Relaxed structures: SrAg5

In SrAg5, one Sr atom in 4 was replaced by Na, Y or Zr. All runs used one cell of 24 atoms, in which the atoms and the lattice relaxed.

Na substituting for Sr in SrAg5 (F-43m), 1 in 4, relaxed in r2SCAN (VASP):
{"group": "P-43m", "cell": {"a": 7.9}, "sites": [["Ag", "4e", 0.2398, 0.2398, 0.7602], ["Ag", "4e", 0.3752, 0.3752, 0.3752], ["Ag", "12i", 0.1222, 0.1222, 0.3714], ["Na", "1a", 0, 0, 0], ["Sr", "3c", 0, 0.5, 0.5]]}

Na substituting for Sr in SrAg5 (F-43m), 1 in 4, relaxed in PBEsol (VASP):
{"group": "P-43m", "cell": {"a": 7.798}, "sites": [["Ag", "4e", 0.2418, 0.2418, 0.7582], ["Ag", "4e", 0.3752, 0.3752, 0.3752], ["Ag", "12i", 0.1225, 0.1225, 0.3718], ["Na", "1a", 0, 0, 0], ["Sr", "3c", 0, 0.5, 0.5]]}

Y substituting for Sr in SrAg5 (F-43m), 1 in 4, relaxed in r2SCAN (VASP):
{"group": "P-43m", "cell": {"a": 7.909}, "sites": [["Ag", "4e", 0.2358, 0.2358, 0.7642], ["Ag", "4e", 0.3754, 0.3754, 0.3754], ["Ag", "12i", 0.122, 0.122, 0.3711], ["Sr", "3c", 0, 0.5, 0.5], ["Y", "1a", 0, 0, 0]]}

Y substituting for Sr in SrAg5 (F-43m), 1 in 4, relaxed in PBEsol (VASP):
{"group": "P-43m", "cell": {"a": 7.802}, "sites": [["Ag", "4e", 0.237, 0.237, 0.763], ["Ag", "4e", 0.3754, 0.3754, 0.3754], ["Ag", "12i", 0.1223, 0.1223, 0.3715], ["Sr", "3c", 0, 0.5, 0.5], ["Y", "1a", 0, 0, 0]]}

Zr substituting for Sr in SrAg5 (F-43m), 1 in 4, relaxed in r2SCAN (VASP):
{"group": "P-43m", "cell": {"a": 7.877}, "sites": [["Ag", "4e", 0.2264, 0.2264, 0.7736], ["Ag", "4e", 0.3752, 0.3752, 0.3752], ["Ag", "12i", 0.1211, 0.1211, 0.369], ["Sr", "3c", 0, 0.5, 0.5], ["Zr", "1a", 0, 0, 0]]}

Zr substituting for Sr in SrAg5 (F-43m), 1 in 4, relaxed in PBEsol (VASP):
{"group": "P-43m", "cell": {"a": 7.771}, "sites": [["Ag", "4e", 0.2285, 0.2285, 0.7715], ["Ag", "4e", 0.3751, 0.3751, 0.3751], ["Ag", "12i", 0.1213, 0.1213, 0.3695], ["Sr", "3c", 0, 0.5, 0.5], ["Zr", "1a", 0, 0, 0]]}
